Computed properties of BaIrSn (P4/nmm)

This crystal was built from BaIrGe (P4/nmm) by replacing Ge by Sn.

Method
VASP relaxed the cell in r2SCAN, with PBE PAW potentials (Sn_d, Ba_sv_GW, Ir), a 520 eV cutoff, Gaussian smearing of 0.1 eV. A copy was also relaxed with the hybrid HSE06 (VASP), PBEsol (GPAW) and the machine-learned potential PET-MAD-S 1.6.

Computing times, on virtual CPUs of a shared Intel Xeon server
Method | k-points | One run
r2SCAN (VASP) | 9×9×4 | not given
PBEsol (GPAW) | 9×9×4 | 2.2 min on 2 CPUs
SCAN (VASP) | 9×9×4 | not given
HSE06 (VASP) | 8×8×4 | not given
PET-MAD-S 1.6 | n/a | under 1 s on 1 CPU
One run is the wall time to compute the 6-atom cell from scratch, at fixed geometry with those k-points, plus any analysis of its bands, orbitals and charges, which differs between methods. HSE06 (VASP) takes its exact exchange from every second k-point along each axis.

The cell's proportions changed by 23% as it relaxed. HSE06 tends to make a metal's bands too wide and its moments too large, so a GGA is often nearer to measurement. The density of states is a broadened average over interpolated bands, and can be 20% or more from the value at the Fermi level itself.

Structure
Tetragonal, P4/nmm (No. 129, origin choice 1), with a = 4.555 Å, c = 8.306 Å
Sn 2c (0, 1/2, 0.171)
Ba 2c (1/2, 0, 0.312)
Ir 2a (0, 0, 0)

Properties
Formation energy (eV/atom): r2SCAN gives −0.525, HSE06 gives −0.542, PBEsol gives −0.434, PET-MAD-S 1.6 gives −0.523
Volume per atom (Å³): r2SCAN gives 28.72, HSE06 gives 28.57, PBEsol gives 27.43, PET-MAD-S 1.6 gives 28.62
Bulk modulus (GPa): PET-MAD-S 1.6 gives 35
Density of states at E_F (states/eV per atom): r2SCAN gives 0.61, HSE06 gives 0.43, PBEsol gives 0.66

It has no band gap in r2SCAN. It has none in HSE06 either.

Stability
At 0 K, PET-MAD-S 1.6 finds no imaginary vibration in a supercell of 48 atoms.